Relaxed structures: Hf2Zr2SnS10

One point defect at a time was put into Hf2Zr2SnS10: Sn-on-Zr antisite; Zr-on-Hf antisite; Li interstitial. The perfect cell has 45 atoms. Its lattice was held, and the atoms relaxed.

A neutral Sn-on-Zr antisite in Hf2Zr2SnS10 (P-3m1), 45-atom cell, relaxed in PBE+D3(BJ) (VASP):
{"group": "P31m", "cell": {"a": 6.28, "c": 28.768}, "sites": [["Hf", "1a", 0, 0, 0.2995], ["Hf", "1a", 0, 0, 0.701], ["Hf", "2b", "1/3", "2/3", 0.2996], ["Hf", "2b", "1/3", "2/3", 0.701], ["S", "3c", 0, 0.3331, 0.3497], ["S", "3c", 0, 0.3333, 0.5521], ["S", "3c", 0, "1/3", 0.7511], ["S", "3c", 0, 0.3336, 0.9506], ["S", "3c", 0, 0.3355, 0.151], ["S", "3c", 0, 0.664, 0.0478], ["S", "3c", 0, 0.6664, 0.2495], ["S", "3c", 0, 0.6667, 0.4485], ["S", "3c", 0, 0.6667, 0.6509], ["S", "3c", 0, 0.6669, 0.8488], ["Sn", "1a", 0, 0, 0.0992], ["Sn", "1a", 0, 0, 0.5003], ["Sn", "2b", "1/3", "2/3", 0.5003], ["Zr", "1a", 0, 0, 0.8998], ["Zr", "2b", "1/3", "2/3", 0.0995], ["Zr", "2b", "1/3", "2/3", 0.8997]]}

A neutral Zr-on-Hf antisite in Hf2Zr2SnS10 (P-3m1), 45-atom cell, relaxed in PBE+D3(BJ) (VASP):
{"group": "P31m", "cell": {"a": 6.28, "c": 28.768}, "sites": [["Hf", "1a", 0, 0, 0.7014], ["Hf", "2b", "1/3", "2/3", 0.2986], ["Hf", "2b", "1/3", "2/3", 0.7014], ["S", "3c", 0, 0.3333, 0.7515], ["S", "3c", 0, 0.3333, 0.1504], ["S", "3c", 0, 0.3333, 0.9515], ["S", "3c", 0, 0.3334, 0.5517], ["S", "3c", 0, 0.336, 0.349], ["S", "3c", 0, 0.6638, 0.2482], ["S", "3c", 0, 0.6667, 0.6512], ["S", "3c", 0, 0.6667, 0.8497], ["S", "3c", 0, 0.6667, 0.0486], ["S", "3c", 0, 0.6668, 0.448], ["Sn", "1a", 0, 0, 0.4999], ["Sn", "2b", "1/3", "2/3", 0.4999], ["Zr", "1a", 0, 0, 0.0995], ["Zr", "1a", 0, 0, 0.2986], ["Zr", "1a", 0, 0, 0.9006], ["Zr", "2b", "1/3", "2/3", 0.0995], ["Zr", "2b", "1/3", "2/3", 0.9006]]}

A neutral Li interstitial in Hf2Zr2SnS10 (P-3m1), 45-atom cell, relaxed in PBE+D3(BJ) (VASP):
{"group": "P31m", "cell": {"a": 6.28, "c": 28.768}, "sites": [["Hf", "1a", 0, 0, 0.2968], ["Hf", "1a", 0, 0, 0.7086], ["Hf", "2b", "1/3", "2/3", 0.2971], ["Hf", "2b", "1/3", "2/3", 0.7043], ["Li", "1a", 0, 0, 0.6011], ["S", "3c", 0, 0.3286, 0.5487], ["S", "3c", 0, 0.3328, 0.3473], ["S", "3c", 0, 0.3333, 0.9532], ["S", "3c", 0, 0.3333, 0.1506], ["S", "3c", 0, 0.3383, 0.755], ["S", "3c", 0, 0.6582, 0.4442], ["S", "3c", 0, 0.6663, 0.2471], ["S", "3c", 0, 0.6666, 0.8513], ["S", "3c", 0, 0.6667, 0.0488], ["S", "3c", 0, 0.6709, 0.6539], ["Sn", "1a", 0, 0, 0.4917], ["Sn", "2b", "1/3", "2/3", 0.4971], ["Zr", "1a", 0, 0, 0.0996], ["Zr", "1a", 0, 0, 0.9024], ["Zr", "2b", "1/3", "2/3", 0.0996], ["Zr", "2b", "1/3", "2/3", 0.9024]]}
